Relaxed structures from a DFT study of interstitial Ar in SiO2 (P3221)

They can include metastable forms and reference structures, such as a clean host or a free molecule. Learned potentials proposed many of the starting structures, and made any amorphous part.

A periodic cell (ArO48Si24), relaxed in r2SCAN:
73
Lattice="-4.9196 -8.521 0 -9.8392 0 0 0 0 -10.8317" pbc="T T T"
Si -11.094 -2.325 -10.79
O -4.709 -1.643 -10.169
O -12.035 -5.935 -10.052
O -7.307 -5.78 -10.138
O -9.696 -2.49 -10.016
O -4.787 -6.031 -9.858
Ar -9.065 -0.001 -9.942
O -7.108 -2.6 -9.804
O -9.633 -6.889 -9.693
O -2.376 -2.742 -9.722
Si -6.181 -6.196 -9.075
Si -11.032 -6.583 -8.961
Si -8.476 -2.607 -8.959
Si -3.714 -2.195 -9.026
O -6.496 -7.691 -8.523
O -11.595 -7.977 -8.37
O -8.739 -3.99 -8.184
O -4.343 -3.429 -8.227
O -3.4 -1 -7.999
O -10.832 -5.523 -7.757
O -6.168 -5.245 -7.776
O -8.368 -1.455 -7.803
Si -7.355 -8.413 -7.353
Si -7.595 -0.147 -7.228
Si -9.866 -4.41 -7.103
Si -5.158 -4.201 -7.085
O -13.551 -7.548 -6.675
O -10.739 -3.128 -6.652
O -8.269 -7.328 -6.589
O -1.449 -0.588 -6.277
O -6.037 -3.162 -6.237
O -4.124 -4.989 -6.131
O -6.646 -0.602 -6.01
O -9.089 -4.965 -5.803
Si -13.473 -6.398 -5.526
Si -10.863 -1.958 -5.543
Si -8.453 -6.363 -5.312
Si -6.07 -1.893 -5.246
O -11.944 -6.256 -5.03
O -9.465 -1.714 -4.774
O -4.579 -1.513 -4.763
O -7.046 -6.116 -4.577
O -2.127 -2.407 -4.454
O -9.498 -7.008 -4.262
O -4.546 -6.817 -4.257
O -7.022 -2.28 -4.002
Si -10.991 -6.631 -3.783
Si -3.533 -2.161 -3.716
Si -5.943 -6.568 -3.488
Si -8.551 -2.133 -3.506
O -4.166 -3.561 -3.228
O -11.558 -7.922 -3.012
O -9.042 -3.54 -2.896
O -6.37 -7.939 -2.755
O -10.969 -5.354 -2.801
O -5.816 -5.399 -2.378
O -3.348 -1.2 -2.436
O -8.629 -0.979 -2.361
Si -10.084 -4.323 -1.948
Si -4.942 -4.118 -1.928
Si -12.512 -8.382 -1.801
Si -2.436 -0.11 -1.677
O -11.087 -3.271 -1.26
O -5.909 -3.006 -1.271
O -13.288 -7.075 -1.229
O -8.321 -7.522 -1.034
O -3.813 -4.539 -0.85
O -9.281 -5.103 -0.802
O -6.678 -0.556 -0.656
O -1.577 -0.829 -0.505
Si -3.558 -5.923 -0.073
Si -6.109 -1.948 -0.066
Si -8.642 -6.332 -0.004

A periodic cell (ArO48Si24), relaxed in r2SCAN:
73
Lattice="-4.9196 -8.521 0 -9.8392 0 0 0 0 -10.8317" pbc="T T T"
Si -8.254 -6.003 -10.773
Si -1.203 -2.076 -10.819
Si -13.329 -6.302 -10.725
O -4.88 -1.891 -10.307
O -11.862 -6.01 -10.119
O -6.87 -5.654 -10.038
O -9.65 -1.943 -10.038
O -2.364 -2.451 -9.771
O -9.274 -6.451 -9.572
O -7.202 -2.76 -9.605
O -4.515 -6.655 -9.526
Si -3.812 -2.194 -9.128
Si -10.793 -6.472 -8.994
Si -5.98 -6.388 -8.907
Si -8.58 -2.317 -8.903
O -11.227 -7.945 -8.466
O -6.659 -7.779 -8.442
O -4.249 -3.52 -8.325
O -3.723 -0.949 -8.095
O -9.083 -3.562 -8.031
O -8.344 -1.029 -7.967
O -10.894 -5.453 -7.758
O -5.927 -5.412 -7.623
Si -12.279 -8.449 -7.333
Si -7.655 -8.434 -7.347
Si -5.046 -4.173 -7.086
Si -10.101 -4.275 -7.013
O -13.144 -7.188 -6.821
O -8.539 -7.305 -6.603
O -11.219 -3.232 -6.499
O -5.993 -3.076 -6.388
O -1.845 -0.66 -6.226
O -6.568 -0.542 -6.065
O -4.008 -4.756 -5.994
O -9.235 -4.896 -5.799
Si -13.362 -6.228 -5.544
Si -1.329 -1.983 -5.476
Si -8.619 -6.312 -5.325
Si -6.119 -1.889 -5.301
O -9.626 -1.824 -5.032
O -7.148 -6.059 -4.716
O -11.991 -6.033 -4.723
O -4.644 -6.933 -4.622
O -4.707 -1.609 -4.58
O -9.585 -6.96 -4.187
O -7.201 -2.325 -4.185
O -2.215 -2.293 -4.167
Si -5.972 -6.632 -3.771
Si -8.744 -2.187 -3.731
Si -11.047 -6.637 -3.563
Si -3.645 -2.072 -3.457
O -6.458 -8.004 -3.086
O -11.74 -7.981 -2.978
O -9.21 -3.569 -3.044
O -4.103 -3.461 -2.798
O -8.93 -0.959 -2.691
O -5.635 -5.576 -2.617
O -10.869 -5.52 -2.402
O -3.519 -0.939 -2.304
Si -7.8 -0.158 -1.873
Si -7.298 -8.429 -1.78
Si -4.933 -4.399 -1.796
Si -10.004 -4.279 -1.83
O -7.868 -7.099 -1.073
O -6.105 -3.593 -1.062
O -10.99 -3.22 -1.123
O -13.346 -7.538 -0.933
O -7.119 -1.285 -0.94
Ar -10.291 -7.942 -0.684
O -3.929 -4.971 -0.677
O -8.933 -4.767 -0.717
O -1.477 -0.65 -0.677
Si -6.321 -2.365 -0.06

A periodic cell (ArO48Si24), relaxed in r2SCAN:
73
Lattice="-4.9196 -8.521 0 -9.8392 0 0 0 0 -10.8317" pbc="T T T"
Si -8.467 -6.346 -10.793
Si -11.317 -2.568 -10.824
Ar -9.7 -0.006 -10.74
O -6.994 -6.018 -10.22
O -11.79 -5.708 -10.121
O -9.89 -2.486 -10.077
O -4.807 -1.75 -10.113
O -7.272 -2.563 -9.86
O -2.519 -2.952 -9.661
O -9.465 -6.746 -9.585
O -4.428 -6.154 -9.633
Si -10.927 -6.45 -8.967
Si -5.928 -6.32 -9.048
Si -8.652 -2.466 -9.049
Si -3.776 -2.217 -8.971
O -11.659 -7.813 -8.493
O -6.213 -7.798 -8.447
O -3.317 -0.917 -8.15
O -8.801 -3.773 -8.125
O -8.615 -1.129 -8.121
O -4.424 -3.275 -7.969
O -6.112 -5.288 -7.834
O -10.791 -5.469 -7.693
Si -7.275 -8.406 -7.392
Si -7.679 -0.024 -7.392
Si -9.863 -4.322 -7.041
Si -5.263 -4.222 -6.993
O -8.143 -7.189 -6.789
O -13.528 -7.454 -6.642
O -10.805 -3.115 -6.539
O -6.724 -0.724 -6.293
O -6.345 -3.337 -6.199
O -1.589 -0.598 -6.165
O -4.249 -4.966 -5.981
O -9.03 -4.916 -5.793
Si -8.429 -6.374 -5.433
Si -3.682 -6.374 -5.431
Si -10.958 -1.951 -5.435
Si -6.214 -1.95 -5.386
O -4.656 -1.726 -5.019
O -12.014 -6.175 -4.892
O -9.555 -1.669 -4.7
O -9.56 -7.18 -4.614
O -7.11 -6.201 -4.532
O -2.203 -2.414 -4.334
O -4.609 -6.9 -4.208
O -7.076 -2.114 -4.039
Si -10.879 -6.665 -3.853
Si -3.703 -2.182 -3.797
Si -8.572 -1.972 -3.457
Si -6.009 -6.651 -3.439
O -4.255 -3.557 -3.162
O -11.386 -7.923 -3.001
O -10.504 -5.444 -2.893
O -6.458 -8.011 -2.681
O -8.992 -3.32 -2.699
O -3.708 -1.018 -2.682
O -5.862 -5.459 -2.352
O -8.597 -0.745 -2.406
Si -9.898 -4.366 -1.886
Si -5.049 -4.142 -1.884
Si -12.386 -8.276 -1.799
Si -2.675 -0.2 -1.761
O -6.038 -3.018 -1.278
O -13.004 -6.889 -1.228
O -11.153 -3.63 -1.189
O -8.416 -7.584 -0.984
O -8.985 -5.048 -0.752
O -3.981 -4.511 -0.725
O -2.038 -1.229 -0.7
O -6.67 -0.527 -0.625
Si -6.195 -1.963 -0.063
Si -3.386 -5.827 -0.011

A periodic cell (ArO108Si54), relaxed in r2SCAN:
163
Lattice="7.3794 -4.2605 -10.8317 0 8.521 -10.8317 7.3794 4.2605 10.8317" pbc="T T T"
O 8.755 5.321 -17.392
O 5.796 3.693 -17.083
Si 6.287 2.336 -16.369
O 7.735 2.656 -15.725
O 7.696 6.025 -15.082
Si 8.668 2.085 -14.536
Si 6.235 6.273 -14.451
Si 11.154 6.25 -14.432
O 7.999 0.717 -14.029
O 5.739 4.887 -13.794
O 10.609 4.865 -13.81
O 8.721 3.13 -13.303
O 6.275 7.408 -13.303
O 11.253 7.339 -13.239
Si 7.274 0.101 -12.735
Si 4.772 4.278 -12.654
Si 9.654 4.274 -12.65
O 3.821 5.438 -12.058
O 6.316 1.18 -12.012
O 8.718 5.435 -12.035
O 8.462 -0.335 -11.722
O 5.664 3.662 -11.452
O 10.567 3.66 -11.463
O 3.211 7.938 -11.498
O 8.103 7.935 -11.48
O 13.1 7.749 -11.328
Si 8.732 -1.736 -10.976
Si 3.716 6.535 -10.875
Si 8.609 6.539 -10.859
Si 6.207 2.276 -10.825
Si 11.12 2.285 -10.829
Si 13.499 6.282 -10.744
O 5.155 6.784 -10.197
O 10.037 6.788 -10.172
O 7.651 2.532 -10.149
O 7.479 -1.885 -9.96
Ar 0.926 8.522 -9.936
O 5.193 1.732 -9.687
O 10.122 1.773 -9.665
O 12.385 5.789 -9.71
O 2.716 5.963 -9.741
O 7.6 6.008 -9.716
Si 6.118 -2.023 -9.119
Si 6.157 6.25 -9.051
Si 3.741 1.971 -9.03
Si 8.668 1.998 -9.008
Si 11.025 6.261 -9.017
Si 1.353 5.995 -8.888
O 13.1 9.29 -8.536
O 8.146 0.609 -8.387
O 5.643 4.855 -8.431
O 3.21 9.1 -8.361
O 8.103 9.101 -8.378
O 10.476 4.951 -8.276
O 1.078 4.593 -8.146
O 11.257 7.467 -7.975
O 3.825 3.073 -7.851
O 6.234 7.343 -7.863
O 6.207 -1.076 -7.825
O 8.751 3.06 -7.796
O 1.492 7.143 -7.726
Si 12.201 8.615 -7.356
Si 7.214 0.014 -7.209
Si 4.742 4.245 -7.238
Si 2.332 8.426 -7.175
Si 7.179 8.475 -7.212
Si 9.649 4.211 -7.117
O 13.773 5.425 -6.653
O 6.263 1.16 -6.582
O 3.814 5.396 -6.596
O 6.273 9.632 -6.557
O 11.255 9.7 -6.622
O 11.242 1.129 -6.534
O 8.666 5.286 -6.435
O 8.161 -0.661 -6.088
O 5.707 3.679 -6.071
O 8.12 7.836 -6.068
O 3.232 -0.608 -6.05
O 10.672 3.611 -6.01
O 3.338 7.924 -6.019
O 0.623 3.539 -5.838
Si 3.775 -1.993 -5.429
Si 8.698 -2.035 -5.429
Si 11.192 2.228 -5.351
Si 6.244 2.299 -5.444
Si 3.806 6.504 -5.415
Si 8.674 6.495 -5.371
Si 1.289 2.172 -5.326
O 7.744 2.48 -4.892
O 5.233 -1.762 -4.786
O 10.15 -1.764 -4.769
O 2.777 2.465 -4.773
O 5.282 6.677 -4.8
O 10.162 6.779 -4.821
O 12.642 2.4 -4.66
O 12.642 6.122 -4.369
O 2.776 6.05 -4.255
O 10.15 10.28 -4.261
O 10.162 1.741 -4.203
O 5.284 1.84 -4.228
O 5.232 10.278 -4.242
O 7.744 6.036 -4.138
Si 8.673 2.025 -3.656
Si 11.193 6.292 -3.675
Si 3.807 2.013 -3.613
Si 6.244 6.218 -3.585
Si 8.699 10.552 -3.599
Si 13.666 1.923 -3.493
O 3.343 0.593 -3.008
O 8.121 0.685 -2.955
O 5.707 4.837 -2.957
O 10.676 4.907 -3.017
O 8.163 9.179 -2.937
O 13.173 0.565 -2.781
O 8.662 3.239 -2.596
O 11.243 7.39 -2.491
O 8.757 11.719 -2.47
O 3.814 3.122 -2.433
O 13.772 3.092 -2.373
O 6.265 7.357 -2.447
Si 2.335 0.091 -1.854
Si 9.648 4.309 -1.912
Si 7.18 0.043 -1.814
Si 4.742 4.271 -1.79
Si 7.213 8.504 -1.818
Si 12.2 -0.097 -1.675
O 1.497 1.376 -1.306
O 6.233 1.172 -1.162
O 3.827 5.444 -1.176
O 8.753 5.462 -1.234
O 6.204 9.593 -1.205
O 11.258 1.051 -1.053
O 10.471 3.565 -0.752
O 5.644 3.661 -0.598
O 8.142 7.909 -0.638
Si 6.155 2.266 0.025
Si 11.023 2.257 -0.012
Si 8.667 6.52 -0.018
O 10.121 6.745 0.639
O 7.597 2.508 0.692
O 2.71 2.556 0.717
O 12.379 2.732 0.685
O 5.193 6.785 0.659
O 7.485 10.406 0.922
O 10.034 1.726 1.142
O 7.65 5.983 1.121
O 5.15 1.735 1.169
Si 3.712 1.984 1.849
Si 8.608 1.977 1.832
Si 6.206 6.241 1.797
O 5.662 4.855 2.425
O 10.568 4.856 2.435
O 3.818 3.08 3.033
O 8.719 3.081 3.008
O 6.314 7.339 2.982
Si 4.77 4.239 3.627
Si 9.655 4.242 3.622
Si 7.274 8.417 3.703
O 8.722 5.385 4.276
O 5.737 3.63 4.768
Si 6.233 2.245 5.423
O 7.695 2.49 6.054
O 7.734 5.864 6.695

A periodic cell (ArO108Si54), relaxed in r2SCAN:
163
Lattice="7.3794 -4.2605 -10.8317 0 8.521 -10.8317 7.3794 4.2605 10.8317" pbc="T T T"
O 8.783 5.424 -17.397
O 5.712 3.66 -16.856
Si 6.23 2.234 -16.311
O 7.671 2.429 -15.621
O 7.711 6.058 -15.028
Si 8.697 1.935 -14.476
Si 11.183 6.21 -14.452
Si 6.277 6.364 -14.342
O 8.187 0.552 -13.822
O 10.669 4.805 -13.845
O 5.72 5.011 -13.677
O 8.781 3.055 -13.315
O 11.266 7.292 -13.253
O 6.377 7.527 -13.208
Si 9.733 4.188 -12.678
Si 7.303 -0.09 -12.63
Si 4.858 4.123 -12.646
O 8.815 5.337 -12.032
O 6.37 1.016 -11.932
O 2.867 7.31 -11.873
O 3.76 4.966 -11.849
O 5.882 3.526 -11.558
O 8.284 -0.708 -11.511
O 10.655 3.577 -11.5
O 8.392 7.856 -11.528
O 13.15 7.892 -11.5
Si 3.652 6.269 -10.934
Si 8.757 6.447 -10.867
Si 6.334 2.179 -10.817
O 5.138 6.675 -10.393
O 7.79 2.432 -10.178
O 10.181 6.673 -10.16
O 7.636 5.996 -9.799
O 10.244 1.695 -9.665
O 7.735 -2.514 -9.634
O 5.304 1.761 -9.643
O 2.799 5.983 -9.605
O 12.664 6.052 -9.645
Si 6.16 6.242 -9.198
Si 6.262 -2.268 -9.027
Si 8.79 1.937 -9.011
Si 3.824 1.982 -9.043
Si 1.334 6.266 -9.012
Si 11.207 6.26 -8.993
O 5.677 4.88 -8.474
O 8.11 9.211 -8.471
O 8.245 0.567 -8.367
O 10.712 4.861 -8.366
O 13.096 9.146 -8.369
O 3.356 9.199 -8.351
O 6.234 7.41 -8.085
O 6.318 -1.142 -7.87
O 3.839 3.112 -7.887
O 8.867 3.06 -7.852
O 1.417 7.44 -7.905
O 11.228 7.406 -7.844
Si 7.152 8.519 -7.361
Si 4.781 4.268 -7.272
Si 7.262 -0.01 -7.22
Si 9.744 4.258 -7.229
Si 2.359 8.567 -7.233
Si 12.163 8.555 -7.189
O 8.75 5.389 -6.655
O 13.68 5.462 -6.715
O 6.14 9.604 -6.715
O 6.321 1.154 -6.625
O 11.305 1.239 -6.598
O 3.864 5.422 -6.625
O 11.274 9.728 -6.521
O 8.078 7.866 -6.196
O 5.717 3.643 -6.105
O 3.251 7.911 -6.06
O 8.163 -0.615 -6.025
O 3.364 -0.516 -5.983
O 0.698 3.643 -6.049
O 10.678 3.726 -6.025
Si 8.661 6.525 -5.507
Si 8.705 -1.991 -5.384
Si 3.821 -1.931 -5.35
Si 1.297 2.282 -5.433
Si 6.213 2.252 -5.446
Si 11.213 2.335 -5.419
Si 3.777 6.52 -5.445
O 7.712 10.782 -5.035
O 10.173 -1.765 -4.757
O 7.661 2.482 -4.774
O 2.748 2.591 -4.804
O 12.667 2.55 -4.768
O 5.227 6.78 -4.795
O 10.121 6.766 -4.847
O 5.26 -1.69 -4.673
O 12.579 5.873 -4.409
O 5.175 1.716 -4.318
O 10.184 1.82 -4.295
O 2.77 5.975 -4.305
O 7.684 6.018 -4.322
O 5.251 10.248 -4.296
O 10.153 10.367 -4.211
Si 3.713 1.966 -3.67
Si 8.723 2.01 -3.654
Si 11.151 6.18 -3.736
Si 6.238 6.252 -3.652
Si 8.612 10.501 -3.738
Si 13.634 1.961 -3.617
O 3.051 0.591 -3.113
O 10.601 4.825 -3.062
O 8.306 0.584 -3.038
O 13.049 0.584 -3.024
O 5.697 4.858 -3.047
O 8.178 9.142 -2.986
O 11.384 7.263 -2.577
O 3.876 3.049 -2.473
O 8.754 3.104 -2.466
O 6.334 7.344 -2.463
O 13.731 3.026 -2.41
Si 2.111 -0.127 -1.981
Si 4.799 4.225 -1.862
Si 12.175 -0.043 -1.818
Si 7.458 0.062 -1.772
Si 9.715 4.236 -1.845
Si 7.26 8.5 -1.819
O 11.237 1.089 -1.152
O 3.839 5.347 -1.213
O 8.797 5.389 -1.191
O 6.315 9.626 -1.152
O 1.426 1.011 -1.07
O 6.859 1.327 -0.983
Ar 4.4 0.753 -0.787
O 10.68 3.613 -0.705
O 5.782 3.684 -0.698
O 8.215 7.886 -0.667
Si 1.384 2.193 0.034
Si 11.191 2.243 -0.02
Si 3.818 6.458 -0.039
Si 8.748 6.506 -0.025
Si 6.271 10.77 -0.008
Si 6.437 2.454 0.106
O 12.657 2.478 0.616
O 5.298 6.693 0.555
O 10.222 6.709 0.594
O 7.735 10.996 0.625
O 2.826 2.5 0.69
O 7.818 2.863 0.819
O 10.192 1.781 1.168
O 7.76 6.029 1.163
O 5.398 2.016 1.299
Si 6.28 6.247 1.76
Si 3.867 2.085 1.86
Si 8.77 2.08 1.869
O 5.762 4.878 2.433
O 10.681 4.862 2.444
O 8.216 9.134 2.455
O 6.293 7.393 2.898
O 3.803 3.209 3.012
O 8.917 3.049 3.142
Si 4.811 4.312 3.612
Si 7.22 8.526 3.565
Si 9.792 4.288 3.665
O 8.812 5.437 4.23
O 5.726 3.629 4.755
Si 6.188 2.182 5.3
O 7.711 5.975 6.567
O 8.389 3.253 8.073

A periodic cell (ArO48Si24), relaxed in r2SCAN:
73
Lattice="-4.9196 -8.521 0 -9.8392 0 0 0 0 -10.8317" pbc="T T T"
Si -13.156 -5.984 -10.793
Si -8.372 -6.32 -10.725
O -9.8 -1.988 -10.304
O -6.916 -5.986 -10.116
O -11.752 -5.69 -10.073
O -4.727 -1.917 -10.065
O -7.268 -2.469 -9.777
O -4.327 -6.396 -9.574
O -2.306 -2.804 -9.628
O -9.402 -6.658 -9.527
Si -8.715 -2.227 -9.127
Si -5.843 -6.44 -8.993
Si -10.874 -6.402 -8.921
Si -3.662 -2.294 -8.926
O -6.258 -7.917 -8.466
O -11.549 -7.794 -8.447
O -9.11 -3.539 -8.283
O -8.639 -0.946 -8.136
O -4.195 -3.493 -8.011
O -3.383 -0.99 -8.027
O -5.961 -5.429 -7.755
O -10.835 -5.415 -7.644
Si -12.574 -8.438 -7.371
Si -7.324 -8.431 -7.355
Si -9.953 -4.191 -7.075
Si -5.183 -4.25 -7
O -8.184 -7.171 -6.835
O -13.451 -7.292 -6.642
O -6.32 -3.248 -6.453
O -10.907 -3.086 -6.402
O -6.795 -0.672 -6.231
O -1.634 -0.547 -6.088
O -8.954 -4.785 -5.951
O -4.293 -4.882 -5.808
Si -8.443 -6.258 -5.533
Si -6.264 -1.977 -5.46
Si -3.689 -6.309 -5.354
Si -1.197 -1.894 -5.32
O -4.718 -1.8 -5.034
O -9.578 -7.014 -4.668
O -12.056 -6.07 -4.739
O -7.097 -6.06 -4.673
O -9.627 -1.616 -4.596
O -4.658 -6.965 -4.226
O -2.287 -2.32 -4.21
O -7.136 -2.274 -4.139
Si -10.888 -6.674 -3.803
Si -3.824 -2.166 -3.743
Si -6.099 -6.652 -3.553
Si -8.582 -2.071 -3.455
O -11.41 -8.025 -3.103
O -4.287 -3.548 -3.054
O -6.742 -8.006 -2.939
O -9.04 -3.461 -2.803
O -10.502 -5.626 -2.658
O -3.985 -0.932 -2.705
O -5.896 -5.536 -2.394
O -8.482 -0.935 -2.303
Si -2.829 -0.189 -1.866
Si -12.253 -8.427 -1.792
Si -9.835 -4.444 -1.818
Si -5.063 -4.266 -1.835
O -12.828 -7.084 -1.111
O -11.024 -3.686 -1.061
O -6.064 -3.214 -1.136
O -2.164 -1.367 -0.988
O -8.356 -7.59 -0.89
O -8.81 -5.017 -0.722
O -3.982 -4.73 -0.722
O -6.433 -0.641 -0.682
Ar -5.353 -8.022 -0.557
Si -11.238 -2.444 -0.075
Si -6.125 -2.067 -0.002

A periodic cell (ArO108Si54), relaxed in r2SCAN:
163
Lattice="7.3794 -4.2605 -10.8317 0 8.521 -10.8317 7.3794 4.2605 10.8317" pbc="T T T"
O 8.783 5.433 -17.445
O 5.632 3.653 -16.856
Si 6.225 2.286 -16.245
O 7.662 2.589 -15.582
O 7.706 5.986 -15.113
Si 8.643 1.96 -14.464
Si 6.245 6.211 -14.468
Si 11.168 6.254 -14.473
O 7.995 0.582 -13.899
O 10.625 4.859 -13.869
O 5.727 4.837 -13.805
O 8.826 3.033 -13.262
O 6.32 7.344 -13.317
O 11.257 7.347 -13.283
Si 7.038 -0.137 -12.783
Si 9.733 4.234 -12.675
Si 4.857 4.172 -12.616
O 8.768 5.355 -12.033
O 7.775 -1.241 -11.853
O 6.362 1.004 -11.872
O 3.911 5.25 -11.898
O 3.44 7.774 -11.571
Ar 9.341 0.695 -11.548
O 5.856 3.556 -11.511
O 10.725 3.717 -11.507
O 8.193 7.844 -11.493
O 13.155 7.885 -11.511
Si 8.741 6.469 -10.861
Si 6.324 2.2 -10.785
Si 3.882 6.436 -10.808
O 10.219 6.716 -10.264
O 5.339 6.693 -10.174
O 7.768 2.508 -10.136
O 7.792 5.962 -9.655
O 12.68 6.036 -9.684
O 7.716 -2.558 -9.587
O 5.299 1.766 -9.612
O 2.853 6.043 -9.626
O 10.341 2.038 -9.527
Si 11.208 6.258 -9.072
Si 6.256 -2.251 -8.994
Si 3.821 1.999 -9.012
Si 8.808 2.097 -8.965
Si 6.337 6.204 -9.003
Si 1.369 6.252 -9.031
O 5.792 4.835 -8.356
O 10.698 4.882 -8.403
O 3.236 9.143 -8.441
O 8.252 9.135 -8.356
O 8.301 0.688 -8.338
O 13.134 9.146 -8.349
O 6.356 -1.068 -7.897
O 3.867 3.127 -7.855
O 1.374 7.387 -7.879
O 11.231 7.388 -7.918
O 8.736 3.224 -7.817
O 6.409 7.33 -7.847
Si 2.321 8.534 -7.253
Si 7.298 0.056 -7.223
Si 4.812 4.258 -7.206
Si 9.747 4.327 -7.221
Si 7.282 8.529 -7.22
Si 12.145 8.527 -7.242
O 11.077 1.088 -6.703
O 11.206 9.711 -6.69
O 6.339 1.178 -6.558
O 3.869 5.419 -6.607
O 8.865 5.516 -6.596
O 13.753 5.453 -6.591
O 6.285 9.657 -6.648
O 10.653 3.636 -6.077
O 3.244 7.903 -6.079
O 3.261 -0.6 -6.016
O 8.183 -0.598 -6.041
O 0.907 3.747 -5.972
O 5.715 3.656 -6.01
O 8.216 7.996 -6.016
Si 3.781 -2.024 -5.465
Si 11.122 2.195 -5.525
Si 8.706 -1.992 -5.429
Si 6.255 2.277 -5.371
Si 3.75 6.514 -5.425
Si 8.756 6.607 -5.41
Si 1.367 2.331 -5.339
O 12.646 2.288 -5.03
O 5.234 -1.827 -4.799
O 10.164 -1.742 -4.79
O 7.722 2.501 -4.742
O 2.806 2.575 -4.666
O 5.194 6.754 -4.75
O 10.198 6.831 -4.738
O 10.147 10.152 -4.371
O 10.187 1.742 -4.284
O 2.715 5.967 -4.3
O 12.618 5.964 -4.273
O 7.72 6.069 -4.301
O 5.241 10.287 -4.302
O 5.256 1.8 -4.187
Si 13.537 1.99 -3.73
Si 8.704 10.437 -3.725
Si 8.737 1.959 -3.609
Si 11.175 6.221 -3.605
Si 6.266 6.267 -3.645
Si 3.82 2.098 -3.505
O 8.158 9.079 -3.057
O 8.232 0.552 -3.002
O 13.092 0.627 -2.994
O 5.846 4.838 -3.036
O 10.585 4.848 -3.014
O 3.252 0.74 -2.852
O 13.312 3.258 -2.743
O 8.903 11.523 -2.559
O 8.808 3.039 -2.408
O 3.924 3.258 -2.365
O 11.298 7.278 -2.394
O 6.32 7.35 -2.448
Si 2.401 -0.147 -1.813
Si 7.282 -0.056 -1.842
Si 12.186 -0.016 -1.817
Si 9.72 4.222 -1.801
Si 4.991 4.332 -1.769
Si 7.275 8.492 -1.834
O 6.374 1.109 -1.207
O 6.353 9.645 -1.192
O 11.247 1.109 -1.141
O 8.785 5.353 -1.132
O 1.315 0.695 -0.999
O 4.379 5.616 -1.017
O 5.911 3.619 -0.67
O 10.7 3.636 -0.658
O 8.238 7.877 -0.688
Si 1.195 1.99 -0.08
Si 6.298 2.204 -0.028
Si 11.197 2.251 0.004
Si 8.752 6.51 -0.001
Si 6.303 10.768 -0.03
Si 3.994 6.729 0.103
O 2.677 2.401 0.468
O 12.656 2.479 0.644
O 10.223 6.742 0.623
O 7.77 10.969 0.603
O 7.719 2.434 0.684
O 5.391 7.102 0.802
O 5.181 1.725 1.033
O 10.201 1.793 1.19
O 7.764 6.051 1.198
Si 3.714 1.977 1.654
Si 8.747 2.01 1.846
Si 6.332 6.345 1.88
O 5.678 4.957 2.385
O 10.655 4.893 2.479
O 8.243 9.128 2.456
O 3.805 3.155 2.754
O 8.776 3.159 2.99
O 6.454 7.334 3.138
Si 4.714 4.264 3.488
Si 9.714 4.3 3.652
Si 7.345 8.557 3.674
O 8.821 5.469 4.323
O 5.633 3.614 4.66
Si 6.213 2.267 5.339
O 7.682 2.493 5.984
O 7.701 6.113 6.636

A periodic cell (ArO48Si24), relaxed in r2SCAN:
73
Lattice="-4.9196 -8.521 0 -9.8392 0 0 0 0 -10.8317" pbc="T T T"
Si -8.757 -6.334 -10.69
Si -6.01 -1.941 -10.573
O -12.066 -6.277 -10.364
O -7.237 -6.164 -10.188
O -9.685 -1.554 -10.199
O -4.73 -6.833 -9.904
O -2.276 -2.485 -9.948
O -4.724 -1.484 -9.726
O -7.245 -2.31 -9.618
O -9.67 -6.774 -9.435
Si -6.114 -6.6 -9.121
Si -11.22 -6.588 -9.027
Si -3.538 -2.279 -8.975
Si -8.734 -2.165 -9.038
O -4.012 -3.768 -8.565
O -9.29 -3.61 -8.571
O -6.528 -7.965 -8.369
O -11.804 -7.891 -8.287
O -5.963 -5.44 -8.01
O -11.263 -5.338 -8.01
O -8.699 -1.175 -7.752
O -3.2 -1.397 -7.672
Si -10.156 -4.331 -7.409
Si -4.996 -4.306 -7.404
Si -7.729 -0.06 -7.092
Si -2.385 -0.12 -7.125
O -5.857 -3.044 -6.89
O -11.009 -3.225 -6.625
O -8.309 -7.588 -6.438
O -9.138 -5.098 -6.426
O -13.558 -7.501 -6.307
O -4.143 -4.897 -6.173
O -6.689 -0.72 -6.041
O -1.343 -0.673 -6.016
Si -6.006 -2.112 -5.583
Si -8.57 -6.293 -5.515
Si -10.867 -2.156 -5.439
Si -3.727 -6.206 -5.336
O -9.361 -2.249 -4.867
O -4.587 -1.858 -4.866
O -7.187 -5.814 -4.835
O -12.092 -5.985 -4.732
O -6.944 -2.901 -4.546
O -9.607 -6.665 -4.343
O -2.108 -2.521 -4.293
O -4.771 -6.389 -4.116
Si -8.289 -2.653 -3.719
Si -3.508 -2.009 -3.678
Si -11.033 -6.49 -3.626
Si -6.226 -5.942 -3.55
Ar -0.394 -0.367 -3.243
O -11.472 -7.918 -3.021
O -3.36 -0.556 -2.994
O -8.874 -3.936 -2.936
O -6.013 -4.564 -2.756
O -7.948 -1.555 -2.578
O -3.913 -3.048 -2.523
O -6.866 -6.92 -2.441
O -10.971 -5.388 -2.445
Si -7.334 -0.234 -1.89
Si -7.672 -8.172 -1.816
Si -9.972 -4.298 -1.796
Si -4.895 -4.04 -1.732
O -10.759 -2.966 -1.325
O -13.388 -7.818 -1.216
O -4.049 -5.255 -1.117
O -8.866 -7.515 -0.959
O -1.824 -0.525 -0.811
O -6.343 -0.713 -0.72
O -9.24 -4.936 -0.507
O -5.652 -3.281 -0.547
Si -13.497 -6.536 -0.237
Si -1.216 -1.874 -0.165
